Relaxed structures: BiSbSeTe2

A second layer was laid on a sheet of BiSbSeTe2, in different stackings. The atoms and the in-plane lattice relaxed, and the threefold axis kept the layers from sliding.

A sheet of BiSbSeTe2, relaxed in PBE+D3(BJ) (VASP):
5
Lattice="4.2209 0 0 -2.1104 3.6554 0 0 0 20.3096" pbc="T T F"
Te 2.11 1.218 6.466
Sb 0 2.437 8.199
Te 0 0 10.187
Bi 2.11 1.218 12.307
Se 0 2.437 13.831

A sheet of BiSbSeTe2, two layers, parallel, Te over Bi, relaxed in PBE+D3(BJ) (VASP):
10
Lattice="4.2242 0 0 -2.1121 3.6583 0 0 0 30.7296" pbc="T T F"
Te 0 2.439 6.577
Sb 0 0 8.306
Te 2.112 1.219 10.294
Bi 0 2.439 12.399
Se 0 0 13.932
Te 0 2.439 16.801
Sb 0 0 18.534
Te 2.112 1.219 20.512
Bi 0 2.439 22.633
Se 0 0 24.153

A sheet of BiSbSeTe2, two layers, turned 180°, Te over Bi, relaxed in PBE+D3(BJ) (VASP):
10
Lattice="4.2254 0 0 -2.1127 3.6593 0 0 0 30.7296" pbc="T T F"
Te 0 2.44 6.658
Sb 0 0 8.385
Te 2.113 1.22 10.377
Bi 0 2.44 12.482
Se 0 0 14.019
Te 0 2.44 16.713
Sb 2.113 1.22 18.443
Te 0 0 20.433
Bi 0 2.44 22.555
Se 2.113 1.22 24.076

A sheet of BiSbSeTe2, two layers, turned 180°, Te over Se, relaxed in PBE+D3(BJ) (VASP):
10
Lattice="4.2182 0 0 -2.1091 3.653 0 0 0 31.4296" pbc="T T F"
Te 0 2.435 6.538
Sb 0 0 8.27
Te 2.109 1.218 10.26
Bi 0 2.435 12.373
Se 0 0 13.907
Te 0 0 17.524
Sb 0 2.435 19.263
Te 2.109 1.218 21.246
Bi 0 0 23.368
Se 0 2.435 24.891

A sheet of BiSbSeTe2, two layers, turned 180°, Te over Te, relaxed in PBE+D3(BJ) (VASP):
10
Lattice="4.2246 0 0 -2.1123 3.6586 0 0 0 30.7296" pbc="T T F"
Te 0 2.439 6.665
Sb 0 0 8.395
Te 2.112 1.22 10.385
Bi 0 2.439 12.494
Se 0 0 14.035
Te 2.112 1.22 16.702
Sb 0 0 18.438
Te 0 2.439 20.42
Bi 2.112 1.22 22.544
Se 0 0 24.063
